Crystal record: Hf2VNb3N6 (P3m1)

Hf2VNb3N6 was modelled from Hf2TiNb3N6 (P3m1; itself made from NbN by substitution) by replacing Ti by V.

Structure relaxed by LDA in the program VASP. Relaxed separately: the machine-learned potential MACE-MPA-0.

Computing times, on virtual CPUs of a shared server
Method | k-points | One run
LDA (VASP) | 12×12×2 | 5.4 min on 2 CPUs
SCAN (VASP) | 12×12×2 | 7 min on 4 CPUs
MACE-MPA-0 | n/a | under 1 s on 1 CPU
One run is the wall time to compute the 12-atom cell from scratch, at fixed geometry with those k-points, plus any analysis of its bands, orbitals and charges, which differs between methods.

A machine-learned potential finds that this structure, once disturbed, distorts and gains at least 16 meV per atom. The density of states is a broadened average over interpolated bands, and can be 20% or more from the value at the Fermi level itself.

Property | LDA | MACE-MPA-0
Formation energy (eV/atom) | −1.668 | −1.247
Volume per atom (Å³) | 10.27 | 10.89
Bulk modulus (GPa) | n/a | 264
Density of states within 0.4 eV of E_F (states/eV per atom) | 0.51 | n/a

It has no band gap in LDA, and the states at the Fermi level are mainly Nb d and V d.

At 0 K, MACE-MPA-0 finds it unstable, with imaginary vibration in a supercell of 48 atoms (down to 121i cm⁻¹).

The crystal is trigonal (P3m1). Its primitive cell in extended XYZ format, in Å:
12
Lattice="1.5398 2.667 0 1.5398 -2.667 0 0 0 -15.0038" pbc="T T T"
N 0 0 -14.859
N 1.54 -0.889 -2.403
N 1.54 0.889 -4.976
N 0 0 -7.536
N 1.54 -0.889 -10.115
N 1.54 0.889 -12.655
V 1.54 -0.889 -13.693
Nb 0 0 -3.688
Nb 1.54 -0.889 -6.256
Nb 0 0 -11.402
Hf 1.54 0.889 -1.129
Hf 1.54 0.889 -8.812